Relaxed structures: Ga5Al3N7As

In Ga5Al3N7As, every Al atom was replaced by B, In or Sb. Each began in the structure of Ga5Al3N7As, and the atoms and the lattice relaxed within its symmetry.

Ga5Al3N7As (P3m1), unstable to distortion according to a learned potential, relaxed in r2SCAN+rVV10:
{"group": "P3m1", "cell": {"a": 3.117, "c": 23.843}, "sites": [["Al", "1b", "1/3", "2/3", 0.2622], ["Al", "1c", "2/3", "1/3", 0.1578], ["Al", "1c", "2/3", "1/3", 0.5858], ["As", "1b", "1/3", "2/3", 0.7989], ["Ga", "1b", "1/3", "2/3", 0.0511], ["Ga", "1b", "1/3", "2/3", 0.4792], ["Ga", "1b", "1/3", "2/3", 0.6942], ["Ga", "1c", "2/3", "1/3", 0.3696], ["Ga", "1c", "2/3", "1/3", 0.94], ["N", "1b", "1/3", "2/3", 0.133], ["N", "1b", "1/3", "2/3", 0.3412], ["N", "1b", "1/3", "2/3", 0.561], ["N", "1c", "2/3", "1/3", 0.0233], ["N", "1c", "2/3", "1/3", 0.2369], ["N", "1c", "2/3", "1/3", 0.4511], ["N", "1c", "2/3", "1/3", 0.6648]]}

Ga5Al3N7As (P3m1), unstable to distortion according to a learned potential, relaxed in rVV10:
{"group": "P3m1", "cell": {"a": 3.17, "c": 24.235}, "sites": [["Al", "1b", "1/3", "2/3", 0.262], ["Al", "1c", "2/3", "1/3", 0.1584], ["Al", "1c", "2/3", "1/3", 0.5854], ["As", "1b", "1/3", "2/3", 0.7987], ["Ga", "1b", "1/3", "2/3", 0.0519], ["Ga", "1b", "1/3", "2/3", 0.4789], ["Ga", "1b", "1/3", "2/3", 0.6936], ["Ga", "1c", "2/3", "1/3", 0.3691], ["Ga", "1c", "2/3", "1/3", 0.9399], ["N", "1b", "1/3", "2/3", 0.1342], ["N", "1b", "1/3", "2/3", 0.3406], ["N", "1b", "1/3", "2/3", 0.5612], ["N", "1c", "2/3", "1/3", 0.0241], ["N", "1c", "2/3", "1/3", 0.2371], ["N", "1c", "2/3", "1/3", 0.4509], ["N", "1c", "2/3", "1/3", 0.664]]}

Ga5B3N7As (P3m1), unstable to distortion according to a learned potential, relaxed in rVV10:
{"group": "P3m1", "cell": {"a": 2.964, "c": 23.322}, "sites": [["As", "1b", "1/3", "2/3", 0.7931], ["B", "1b", "1/3", "2/3", 0.2618], ["B", "1c", "2/3", "1/3", 0.172], ["B", "1c", "2/3", "1/3", 0.5856], ["Ga", "1b", "1/3", "2/3", 0.0649], ["Ga", "1b", "1/3", "2/3", 0.4786], ["Ga", "1b", "1/3", "2/3", 0.6861], ["Ga", "1c", "2/3", "1/3", 0.3612], ["Ga", "1c", "2/3", "1/3", 0.9457], ["N", "1b", "1/3", "2/3", 0.1493], ["N", "1b", "1/3", "2/3", 0.3265], ["N", "1b", "1/3", "2/3", 0.5627], ["N", "1c", "2/3", "1/3", 0.0303], ["N", "1c", "2/3", "1/3", 0.238], ["N", "1c", "2/3", "1/3", 0.4437], ["N", "1c", "2/3", "1/3", 0.6504]]}

Ga5In3N7As (P3m1), relaxed in rVV10:
{"group": "P3m1", "cell": {"a": 3.453, "c": 23.103}, "sites": [["As", "1b", "1/3", "2/3", 0.8416], ["Ga", "1b", "1/3", "2/3", 0.0093], ["Ga", "1b", "1/3", "2/3", 0.4906], ["Ga", "1b", "1/3", "2/3", 0.7306], ["Ga", "1c", "2/3", "1/3", 0.3798], ["Ga", "1c", "2/3", "1/3", 0.8976], ["In", "1b", "1/3", "2/3", 0.2587], ["In", "1c", "2/3", "1/3", 0.1291], ["In", "1c", "2/3", "1/3", 0.6099], ["N", "1b", "1/3", "2/3", 0.0931], ["N", "1b", "1/3", "2/3", 0.3547], ["N", "1b", "1/3", "2/3", 0.5761], ["N", "1c", "2/3", "1/3", 0.2231], ["N", "1c", "2/3", "1/3", 0.4659], ["N", "1c", "2/3", "1/3", 0.7077], ["N", "1c", "2/3", "1/3", 0.9822]]}

Ga5Sb3N7As (P3m1), unstable to distortion according to a learned potential, relaxed in rVV10:
{"group": "P3m1", "cell": {"a": 3.307, "c": 27.703}, "sites": [["As", "1b", "1/3", "2/3", 0.8532], ["Ga", "1b", "1/3", "2/3", 0.0039], ["Ga", "1b", "1/3", "2/3", 0.4804], ["Ga", "1b", "1/3", "2/3", 0.7347], ["Ga", "1c", "2/3", "1/3", 0.3869], ["Ga", "1c", "2/3", "1/3", 0.9093], ["N", "1b", "1/3", "2/3", 0.0743], ["N", "1b", "1/3", "2/3", 0.3725], ["N", "1b", "1/3", "2/3", 0.5568], ["N", "1c", "2/3", "1/3", 0.2236], ["N", "1c", "2/3", "1/3", 0.4644], ["N", "1c", "2/3", "1/3", 0.732], ["N", "1c", "2/3", "1/3", 0.9799], ["Sb", "1b", "1/3", "2/3", 0.2623], ["Sb", "1c", "2/3", "1/3", 0.1188], ["Sb", "1c", "2/3", "1/3", 0.597]]}

Ga5Sb3N7As (P3m1), held on the lattice of Ga5Al3N7As, relaxed in r2SCAN+rVV10:
{"group": "P3m1", "cell": {"a": 3.117, "c": 23.843}, "sites": [["As", "1b", "1/3", "2/3", 0.8391], ["Ga", "1b", "1/3", "2/3", 0.0013], ["Ga", "1b", "1/3", "2/3", 0.4873], ["Ga", "1b", "1/3", "2/3", 0.736], ["Ga", "1c", "2/3", "1/3", 0.3849], ["Ga", "1c", "2/3", "1/3", 0.8984], ["N", "1b", "1/3", "2/3", 0.0786], ["N", "1b", "1/3", "2/3", 0.3617], ["N", "1b", "1/3", "2/3", 0.5655], ["N", "1c", "2/3", "1/3", 0.2181], ["N", "1c", "2/3", "1/3", 0.4638], ["N", "1c", "2/3", "1/3", 0.7266], ["N", "1c", "2/3", "1/3", 0.9758], ["Sb", "1b", "1/3", "2/3", 0.2692], ["Sb", "1c", "2/3", "1/3", 0.1287], ["Sb", "1c", "2/3", "1/3", 0.6147]]}

Ga5Sb3N7As (P3m1), held on the lattice of Ga5Al3N7As, relaxed in rVV10:
{"group": "P3m1", "cell": {"a": 3.17, "c": 24.235}, "sites": [["As", "1b", "1/3", "2/3", 0.8388], ["Ga", "1b", "1/3", "2/3", 0.0018], ["Ga", "1b", "1/3", "2/3", 0.4872], ["Ga", "1b", "1/3", "2/3", 0.7345], ["Ga", "1c", "2/3", "1/3", 0.3851], ["Ga", "1c", "2/3", "1/3", 0.899], ["N", "1b", "1/3", "2/3", 0.0789], ["N", "1b", "1/3", "2/3", 0.3623], ["N", "1b", "1/3", "2/3", 0.5655], ["N", "1c", "2/3", "1/3", 0.2178], ["N", "1c", "2/3", "1/3", 0.4642], ["N", "1c", "2/3", "1/3", 0.7271], ["N", "1c", "2/3", "1/3", 0.9762], ["Sb", "1b", "1/3", "2/3", 0.2688], ["Sb", "1c", "2/3", "1/3", 0.1287], ["Sb", "1c", "2/3", "1/3", 0.614]]}
